Relaxed structures: Si

Films of Si with (001) faces were cut to different thicknesses. Hydrogen caps every broken bond. The in-plane lattice was held at the bulk's, and all atoms relaxed.

The (001) surface of Si (C2/m), 4.7 Å film, hydrogen-capped, relaxed in PBEsol (GPAW):
12
Lattice="3.8507 0 0 -1.9254 6.9069 0 0 0 19.7351" pbc="T T F"
H 1.925 0.834 6.61
H 0 5.35 7.052
Si 0 6.707 7.705
H 1.925 3.57 8.123
Si 0 0.048 9.012
Si 1.925 3.316 9.611
Si 0 2.106 10.124
Si 1.925 5.374 10.724
H 0 1.852 11.612
Si 0 5.622 12.03
H 1.925 0.072 12.683
H 0 4.589 13.125

The (001) surface of Si (C2/m), 11.0 Å film, hydrogen-capped, relaxed in PBEsol (GPAW):
20
Lattice="3.8507 0 0 -1.9254 6.9069 0 0 0 26.0219" pbc="T T F"
H 1.925 0.918 6.827
H 0 5.422 7.228
Si 0 6.769 7.902
H 1.925 3.672 7.969
Si 0 0.098 9.215
Si 1.925 3.372 9.446
Si 0 2.237 10.139
Si 1.925 5.297 10.775
Si 0 5.072 12.095
Si 0 2.722 12.457
Si 1.925 1.958 13.564
Si 0 6.515 13.927
Si 1.925 6.29 15.247
Si 1.925 2.443 15.883
Si 0 1.308 16.576
Si 1.925 4.582 16.806
H 0 1.008 18.053
Si 0 4.818 18.12
H 0 6.164 18.794
H 0 3.762 19.195

The (001) surface of Si (C2/m), 17.3 Å film, hydrogen-capped, relaxed in PBEsol (GPAW):
28
Lattice="3.8507 0 0 -1.9254 6.9069 0 0 0 32.3087" pbc="T T F"
H 1.924 0.947 6.904
H -0.002 5.439 7.225
Si -0.002 6.761 7.943
H 1.924 3.8 7.994
Si -0.002 0.087 9.259
Si 1.924 3.424 9.455
Si -0.001 2.261 10.094
Si 1.924 5.31 10.857
Si -0.001 5.04 12.182
Si -0.001 2.672 12.412
Si 1.925 1.898 13.498
Si -0.001 6.474 14.044
Si 1.925 6.304 15.404
Si 1.925 2.507 15.755
Si 0 1.431 16.553
Si 1.926 4.54 16.905
Si 0 4.37 18.265
Si 0.001 2.039 18.811
Si 1.926 1.266 19.897
Si 0.001 5.804 20.127
Si 1.926 5.535 21.452
Si 1.927 1.677 22.215
Si 0.001 0.514 22.854
Si 1.927 3.851 23.05
H 0.001 0.137 24.314
Si 0.002 4.083 24.366
H 0.002 5.406 25.084
H 0.002 2.991 25.404
